Relaxed structures: TiPt5

In TiPt5, every Pt atom was replaced by Ni, Cu or Au. Each began in the structure of TiPt5, and the atoms and the lattice relaxed within its symmetry.

TiPt5 (Cmmm), relaxed in r2SCAN+rVV10:
{"group": "Cmmm", "cell": {"a": 3.866, "b": 11.769, "c": 3.952}, "sites": [["Pt", "2c", 0, 0.5, 0.5], ["Pt", "4i", 0, 0.3413, 0], ["Pt", "4j", 0, 0.165, 0.5], ["Ti", "2a", 0, 0, 0]]}

TiPt5 (Cmmm), relaxed in HSE06:
{"group": "Cmmm", "cell": {"a": 3.858, "b": 11.774, "c": 3.962}, "sites": [["Pt", "2c", 0, 0.5, 0.5], ["Pt", "4i", 0, 0.3415, 0], ["Pt", "4j", 0, 0.1648, 0.5], ["Ti", "2a", 0, 0, 0]]}

TiPt5 (Cmmm), relaxed in HISS:
{"group": "Cmmm", "cell": {"a": 3.837, "b": 11.751, "c": 3.954}, "sites": [["Pt", "2c", 0, 0.5, 0.5], ["Pt", "4i", 0, 0.3418, 0], ["Pt", "4j", 0, 0.1648, 0.5], ["Ti", "2a", 0, 0, 0]]}

TiNi5 (Cmmm), relaxed in HISS:
{"group": "Cmmm", "cell": {"a": 3.542, "b": 10.393, "c": 3.555}, "sites": [["Ni", "2c", 0, 0.5, 0.5], ["Ni", "4i", 0, 0.3345, 0], ["Ni", "4j", 0, 0.1688, 0.5], ["Ti", "2a", 0, 0, 0]]}

TiCu5 (Cmmm), relaxed in HISS:
{"group": "Cmmm", "cell": {"a": 3.805, "b": 11.064, "c": 3.621}, "sites": [["Cu", "2c", 0, 0.5, 0.5], ["Cu", "4i", 0, 0.3327, 0], ["Cu", "4j", 0, 0.1707, 0.5], ["Ti", "2a", 0, 0, 0]]}

TiAu5 (Cmmm), spin-polarized, relaxed in r2SCAN+rVV10:
{"group": "Cmmm", "cell": {"a": 4.184, "b": 12.335, "c": 3.958}, "sites": [["Au", "2c", 0, 0.5, 0.5], ["Au", "4i", 0, 0.3373, 0], ["Au", "4j", 0, 0.1619, 0.5], ["Ti", "2a", 0, 0, 0]]}

TiAu5 (Cmmm), spin-polarized, relaxed in HSE06:
{"group": "Cmmm", "cell": {"a": 4.216, "b": 12.455, "c": 3.976}, "sites": [["Au", "2c", 0, 0.5, 0.5], ["Au", "4i", 0, 0.3371, 0], ["Au", "4j", 0, 0.1621, 0.5], ["Ti", "2a", 0, 0, 0]]}

TiAu5 (Cmmm), spin-polarized, relaxed in HISS:
{"group": "Cmmm", "cell": {"a": 4.217, "b": 12.455, "c": 3.971}, "sites": [["Au", "2c", 0, 0.5, 0.5], ["Au", "4i", 0, 0.3367, 0], ["Au", "4j", 0, 0.1623, 0.5], ["Ti", "2a", 0, 0, 0]]}

TiCu5 (Cmmm), held on the lattice of TiPt5, relaxed in r2SCAN:
{"group": "Cmmm", "cell": {"a": 3.878, "b": 11.813, "c": 3.968}, "sites": [["Cu", "2c", 0, 0.5, 0.5], ["Cu", "4i", 0, 0.3324, 0], ["Cu", "4j", 0, 0.1656, 0.5], ["Ti", "2a", 0, 0, 0]]}

TiCu5 (Cmmm), held on the lattice of TiPt5, relaxed in PBEsol:
{"group": "Cmmm", "cell": {"a": 3.861, "b": 11.744, "c": 3.939}, "sites": [["Cu", "2c", 0, 0.5, 0.5], ["Cu", "4i", 0, 0.3327, 0], ["Cu", "4j", 0, 0.1662, 0.5], ["Ti", "2a", 0, 0, 0]]}

TiCu5 (Cmmm), held on the lattice of TiPt5, relaxed in r2SCAN+rVV10:
{"group": "Cmmm", "cell": {"a": 3.866, "b": 11.769, "c": 3.952}, "sites": [["Cu", "2c", 0, 0.5, 0.5], ["Cu", "4i", 0, 0.3321, 0], ["Cu", "4j", 0, 0.1663, 0.5], ["Ti", "2a", 0, 0, 0]]}

TiCu5 (Cmmm), held on the lattice of TiPt5, relaxed in HISS:
{"group": "Cmmm", "cell": {"a": 3.837, "b": 11.751, "c": 3.955}, "sites": [["Cu", "2c", 0, 0.5, 0.5], ["Cu", "4i", 0, 0.3325, 0], ["Cu", "4j", 0, 0.1666, 0.5], ["Ti", "2a", 0, 0, 0]]}
